Computed properties of Pb3Hf2ZrO9 (P3m1)

This crystal was derived from Pb3Hf2TiO9 (P3m1; itself made from Pb3Zr2TiO9 by substitution) by replacing Ti by Zr.

How was it computed?
Structure relaxed by HSE06 in our DFT code. Relaxed separately: r2SCAN (our DFT code) and the machine-learned potential MACE-MPA-0.

Computing times, on virtual CPUs of a shared AMD EPYC server
Method | k-points | One run
HSE06 (our DFT code) | 5×5×4 | 1.7 min on 4 CPUs
r2SCAN (our DFT code) | 5×5×4 | 68 s on 1 CPU
MS0 (VASP) | 5×5×4 | not given
M08-HX (VASP) | 3×3×2 | not given
MACE-MPA-0 | n/a | under 1 s on 1 CPU
One run is the wall time to compute the 15-atom cell from scratch, at fixed geometry with those k-points, plus any analysis of its bands, orbitals and charges, which differs between methods.

Spin-orbit coupling is left out of the properties listed below, though the crystal holds Pb.

Where are the atoms?
The crystal is trigonal (P3m1). Its primitive cell in extended XYZ format, in Å:
15
Lattice="5.8675 0 0 -2.9338 5.0814 0 0 0 7.3011" pbc="T T T"
O 2.934 0.088 3.535
O 2.934 3.471 5.964
O 0 1.773 1.094
O 1.543 2.497 3.535
O 4.473 0.805 5.964
O -1.398 4.195 1.094
O 4.324 2.497 3.535
O 1.395 0.805 5.964
O 1.398 4.195 1.094
Zr 0 3.388 2.559
Hf 2.934 1.694 4.987
Hf 0 0 0.11
Pb 0 3.388 6.612
Pb 2.934 1.694 1.733
Pb 0 0 4.171

What does the calculation predict?
Band gap (eV): HSE06 gives 4.19, r2SCAN gives 3.55
Formation energy (eV/atom): HSE06 gives −2.562, r2SCAN gives −2.748, MACE-MPA-0 gives −2.687
Volume per atom (Å³): HSE06 gives 14.51, r2SCAN gives 14.51, MACE-MPA-0 gives 14.88
Bulk modulus (GPa): MACE-MPA-0 gives 130
Harmonic-mean electron mass (m_e): r2SCAN gives 0.363

In HSE06 the gap is direct. M08-HX typically makes a semiconductor's gap 2.1 eV too wide. The hybrid M08-HX in the program VASP disagrees on the band gap, giving 6.86 eV.

What is known of its stability?
At 0 K, PBEsol in our DFT code finds it unstable, with imaginary vibration at the zone centre (down to 72i cm⁻¹).